Ta2NbMoP4 (Pm)

Ta2NbMoP4 was built from Ta2WMoP4 (Pm; itself made from WP by substitution) by replacing W by Nb.

Method
VASP relaxed the cell in PBE, with PBE PAW potentials (P, Nb_sv, Mo_sv, Ta_pv), a 500 eV cutoff, Gaussian smearing of 0.1 eV. A copy was also relaxed with the machine-learned potential PET-OMat-S.

Computing times, on virtual CPUs of a shared server
Method | k-points | One run
PBE (VASP) | 6×11×6 | 79 s on 4 CPUs
r2SCAN (VASP) | 6×11×6 | 2.9 min on 4 CPUs
PET-OMat-S | n/a | under 1 s on 1 CPU
One run is the wall time to compute the 8-atom cell from scratch, at fixed geometry with those k-points, plus any analysis of its bands, orbitals and charges, which differs between methods.

The density of states is a broadened average over interpolated bands, and can be 20% or more from the value at the Fermi level itself. The formation energy's elemental references include orthorhombic P.

Properties
Method | Formation energy (eV/atom) | Volume per atom (Å³) | Bulk modulus (GPa) | Density of states at E_F (states/eV per atom)
PBE | −0.785 | 15.88 | n/a | 0.33
PET-OMat-S | −0.753 | 15.94 | 170 | n/a

It has no band gap in PBE, and the states at the Fermi level are mainly Ta d, Mo d and Nb d.

Stability
At 0 K, PET-OMat-S finds no imaginary vibration in a supercell of 16 atoms.

Structure
The crystal is monoclinic (Pm). Its primitive cell in extended XYZ format, in Å:
8
Lattice="5.9471 0 -0.0083 0 3.3461 0 -0.0088 0 6.3851" pbc="T T T"
P 1.814 1.673 3.593
P 4.116 0 2.744
P 4.736 1.673 5.952
P 1.236 0 0.49
Mo 2.935 1.673 1.221
Ta 5.889 1.673 1.935
Ta 2.994 0 5.145
Nb 0.032 0 4.426